Relaxed structures: Ru

The outermost plane of Ru on both faces of a (10-10) film of Ru was replaced by Co, Mo or Pd. The film has 8 atoms in its cell. They relaxed, at the in-plane lattice that an earlier step gave it.

A (10-10) film of Ru, about 9 Å thick, relaxed in LDA (VASP):
8
Lattice="2.6762 0 0 0 4.2201 0 0 0 20.7312" pbc="T T F"
Ru 1.338 3.165 6.613
Ru 0 1.055 7.268
Ru 0 3.165 8.81
Ru 1.338 1.055 9.563
Ru 1.338 3.165 11.168
Ru 0 1.055 11.921
Ru 0 3.165 13.463
Ru 1.338 1.055 14.118

A (10-10) film of Ru, about 9 Å thick, with Co for the outermost Ru, spin-polarized, relaxed in LDA (VASP):
8
Lattice="2.6762 0 0 0 4.2201 0 0 0 20.4848" pbc="T T F"
Co 1.338 3.165 6.659
Ru 0 1.055 7.152
Ru 0 3.165 8.705
Ru 1.338 1.055 9.454
Ru 1.338 3.165 11.031
Ru 0 1.055 11.78
Ru 0 3.165 13.333
Co 1.338 1.055 13.826

A (10-10) film of Ru, about 9 Å thick, with Mo for the outermost Ru, relaxed in LDA (VASP):
8
Lattice="2.6762 0 0 0 4.2201 0 0 0 20.4848" pbc="T T F"
Mo 1.338 3.165 6.418
Ru 0 1.055 7.156
Ru 0 3.165 8.692
Ru 1.338 1.055 9.431
Ru 1.338 3.165 11.054
Ru 0 1.055 11.793
Ru 0 3.165 13.329
Mo 1.338 1.055 14.067

A (10-10) film of Ru, about 9 Å thick, with Pd for the outermost Ru, relaxed in LDA (VASP):
8
Lattice="2.6762 0 0 0 4.2201 0 0 0 20.4848" pbc="T T F"
Pd 1.338 3.165 6.392
Ru 0 1.055 7.211
Ru 0 3.165 8.729
Ru 1.338 1.055 9.48
Ru 1.338 3.165 11.005
Ru 0 1.055 11.755
Ru 0 3.165 13.274
Pd 1.338 1.055 14.092
